Cubic CrCu3Te4 from first principles

The starting structure is a calculated one, made by putting other elements into a structure from the Materials Project or the Crystallography Open Database and relaxing it with the learned potential PET-OMat.

PBEsol: plane-wave DFT (VASP), gave the structure
HSE06: hybrid DFT (VASP), at the PBEsol geometry
MACE-MPA-0: machine-learned potential, relaxed for itself

Computing times, on virtual CPUs of a shared Intel Xeon server
Method | k-points | One run
PBEsol (VASP) | 7×7×7 | not given
r2SCAN (GPAW) | 7×7×7 | 5.7 min on 8 CPUs
MGGAC (VASP) | 7×7×7 | not given
HSE06 (VASP) | 6×6×6 | not given
MACE-MPA-0 | n/a | under 1 s on 1 CPU
PBEsol+DMFT (w2dynamics) | 8×8×8 | not given
One run is the wall time to compute the 8-atom cell from scratch, at fixed geometry with those k-points, plus any analysis of its bands, orbitals and charges, which differs between methods. HSE06 (VASP) takes its exact exchange from every second k-point along each axis. DMFT's k-points and times are for primitive cells, which can have fewer atoms, and one run covers its bands and all the iterations of its loop.

HSE06 tends to make a metal's bands too wide and its moments too large, so a GGA is often nearer to measurement. The density of states is a broadened average over interpolated bands, and can be 20% or more from the value at the Fermi level itself. Bulk CrCu3Te4 was computed with parallel spins. At its relaxed geometry under PBEsol, one antiparallel start ends about 70 meV per magnetic atom higher, and no other order was tried.

The crystal is cubic (P-43m). Its primitive cell in fractional coordinates:
a, b, c = 5.809, 5.809, 5.809 Å; α, β, γ = 90°, 90°, 90°
Cr 0.5 0.5 0.5
Cu 0 0.5 0.5
Cu 0.5 0 0.5
Cu 0.5 0.5 0
Te 0.2472 0.2472 0.2472
Te 0.2472 0.7528 0.7528
Te 0.7528 0.7528 0.2472
Te 0.7528 0.2472 0.7528

Formation energy (eV/atom): PBEsol gives −0.050, MACE-MPA-0 gives −0.127
Spin moment per atom (μB): PBEsol gives 0.13, HSE06 gives 0.19
Volume per atom (Å³): PBEsol gives 24.51, MACE-MPA-0 gives 26.89
Bulk modulus (GPa): MACE-MPA-0 gives 24
Density of states at E_F (states/eV per atom): PBEsol gives 0.39, HSE06 gives 0.30

It has no band gap in PBEsol, and the states at the Fermi level are mainly Cr d. It has none in HSE06 either. Local-orbital PBEsol in the program SIESTA disagrees on the formation energy, giving 0.108 eV/atom. Dynamical mean-field theory (PBEsol+DMFT in w2dynamics; U = 4.5 eV and J = 0.7 eV on Cr d; a static U of 2 eV on Te p) describes the paramagnet at 600 K. Such results depend on U and J, and some true Mott insulators stay metals. The paramagnet is a metal whose quasiparticles are damped, so its mass enhancement is rough. It has a mass enhancement of 2.7 and unscreened d moments of up to 1.7 μB.

At 0 K, MACE-MPA-0 finds no imaginary vibration in a supercell of 64 atoms.